Relaxed structures: Ru2Co2NiAl5

The outermost plane of Al on both faces of a (11-20) film of Ru2Co2NiAl5 was replaced by Si, Cu or Ga. The film has 40 atoms in its cell. They relaxed, at the in-plane lattice that an earlier step gave it.

A (11-20) film of Ru2Co2NiAl5, about 8 Å thick (on the ordered crystal's own axes), relaxed in PBEsol:
40
Lattice="8.6868 0 0 -1.9276 6.8204 0 0 0 19.1381" pbc="T T F"
Al 0.509 1.392 6.38
Al 5.253 2.723 6.434
Al 1.506 4.097 6.434
Al 6.25 5.429 6.38
Al 4.343 0 6.492
Ru 6.764 0.685 6.533
Ru -0.005 6.136 6.533
Co 2.906 2.055 6.625
Ni -0.964 3.41 6.596
Co 3.853 4.766 6.625
Ni 0 0 8.549
Al 7.213 2.024 8.549
Ru 0.957 2.718 8.526
Ru 5.802 4.102 8.526
Al -0.454 4.796 8.549
Al 2.464 0.673 8.556
Co 4.819 1.367 8.567
Al 3.38 3.41 8.573
Co 1.94 5.453 8.567
Al 4.295 6.148 8.556
Al 4.343 0 10.565
Ru 6.766 0.692 10.612
Al 0.51 1.386 10.589
Co 2.904 2.043 10.571
Al 5.259 2.737 10.582
Ni -0.964 3.41 10.589
Al 1.5 4.083 10.582
Co 3.855 4.777 10.571
Al 6.249 5.434 10.589
Ru -0.006 6.128 10.612
Ni 0 0 12.542
Co 4.817 1.356 12.513
Co 1.943 5.465 12.513
Ru 0.959 2.725 12.605
Al 3.38 3.41 12.646
Ru 5.8 4.095 12.605
Al 2.47 0.687 12.704
Al 4.289 6.133 12.704
Al 7.214 2.019 12.758
Al -0.455 4.802 12.758

A (11-20) film of Ru2Co2NiAl5, about 8 Å thick (on the ordered crystal's own axes), with Si for the outermost Al, spin-polarized, relaxed in PBEsol:
40
Lattice="8.6868 0 0 -1.9276 6.8204 0 0 0 19.3776" pbc="T T F"
Ru 6.743 0.691 6.634
Si 0.519 1.399 6.628
Si 6.24 5.422 6.628
Ru 0.017 6.129 6.634
Si 4.343 0 6.719
Co 2.905 2.084 6.738
Si 5.222 2.708 6.666
Ni -0.964 3.41 6.707
Si 1.537 4.112 6.666
Co 3.854 4.736 6.738
Ni 0 0 8.621
Co 4.828 1.366 8.634
Ru 0.961 2.725 8.646
Ru 5.799 4.096 8.646
Co 1.932 5.454 8.634
Al 2.463 0.685 8.658
Al 7.22 2.026 8.657
Al 3.38 3.41 8.711
Al -0.461 4.794 8.657
Al 4.296 6.136 8.658
Al 4.343 0 10.667
Ru 6.762 0.685 10.731
Al 0.503 1.384 10.721
Co 2.895 2.044 10.744
Al 5.26 2.725 10.719
Al 1.5 4.095 10.719
Co 3.864 4.776 10.744
Al 6.256 5.436 10.721
Ru -0.003 6.135 10.731
Ni -0.964 3.41 10.757
Co 4.818 1.326 12.64
Co 1.941 5.494 12.64
Ni 0 0 12.671
Si 2.501 0.702 12.711
Si 7.204 2.012 12.75
Ru 0.98 2.719 12.743
Si 3.38 3.41 12.658
Ru 5.779 4.101 12.743
Si -0.445 4.809 12.75
Si 4.259 6.119 12.711

A (11-20) film of Ru2Co2NiAl5, about 8 Å thick (on the ordered crystal's own axes), with Cu for the outermost Al, spin-polarized, relaxed in PBEsol:
40
Lattice="8.6868 0 0 -1.9276 6.8204 0 0 0 19.3776" pbc="T T F"
Cu 0.402 1.261 6.512
Cu 6.357 5.56 6.512
Cu 5.157 2.637 6.572
Cu 1.602 4.183 6.572
Cu 4.343 0 6.659
Ru 6.705 0.654 6.759
Co 2.812 1.91 6.821
Ni -0.964 3.41 6.818
Co 3.947 4.91 6.821
Ru 0.054 6.167 6.759
Ru 0.976 2.686 8.49
Ru 5.783 4.135 8.49
Ni 0 0 8.697
Co 4.792 1.359 8.675
Al 7.199 2.007 8.724
Al 3.38 3.41 8.682
Al -0.44 4.814 8.724
Co 1.967 5.461 8.675
Al 2.445 0.616 8.8
Al 4.314 6.205 8.8
Al 5.278 2.794 10.577
Al 1.481 4.026 10.577
Al 4.343 0 10.695
Al 0.524 1.404 10.654
Co 2.931 2.051 10.703
Ni -0.964 3.41 10.681
Co 3.828 4.769 10.703
Al 6.235 5.417 10.654
Ru 6.747 0.725 10.888
Ru 0.013 6.096 10.888
Ni 0 0 12.559
Co 4.911 1.5 12.556
Ru 1.018 2.756 12.619
Ru 5.741 4.064 12.619
Co 1.848 5.321 12.556
Cu 3.38 3.41 12.718
Cu 2.566 0.773 12.806
Cu 4.194 6.047 12.806
Cu 7.321 2.149 12.866
Cu -0.562 4.671 12.866

A (11-20) film of Ru2Co2NiAl5, about 8 Å thick (on the ordered crystal's own axes), with Ga for the outermost Al, relaxed in PBEsol:
40
Lattice="8.6868 0 0 -1.9276 6.8204 0 0 0 19.3776" pbc="T T F"
Ga 0.516 1.405 6.429
Ga 6.243 5.415 6.429
Ga 5.248 2.725 6.489
Ga 1.511 4.095 6.489
Ga 4.343 0 6.565
Ru 6.773 0.688 6.67
Co 2.911 2.057 6.748
Ni -0.964 3.41 6.718
Co 3.848 4.764 6.748
Ru -0.014 6.132 6.67
Ru 0.96 2.717 8.63
Ru 5.799 4.103 8.63
Ni 0 0 8.665
Al 2.463 0.67 8.694
Co 4.82 1.369 8.68
Al 7.214 2.024 8.693
Al 3.38 3.41 8.711
Al -0.455 4.796 8.693
Co 1.939 5.452 8.68
Al 4.296 6.151 8.694
Al 4.343 0 10.667
Ru 6.763 0.693 10.748
Al 0.509 1.386 10.685
Co 2.903 2.042 10.697
Al 5.26 2.741 10.683
Ni -0.964 3.41 10.713
Al 1.5 4.08 10.683
Co 3.856 4.779 10.697
Al 6.25 5.434 10.685
Ru -0.003 6.127 10.748
Co 4.812 1.353 12.629
Co 1.947 5.467 12.629
Ni 0 0 12.66
Ru 0.95 2.722 12.707
Ru 5.809 4.099 12.707
Ga 3.38 3.41 12.812
Ga 2.475 0.685 12.888
Ga 7.207 2.005 12.948
Ga -0.448 4.815 12.948
Ga 4.284 6.135 12.888
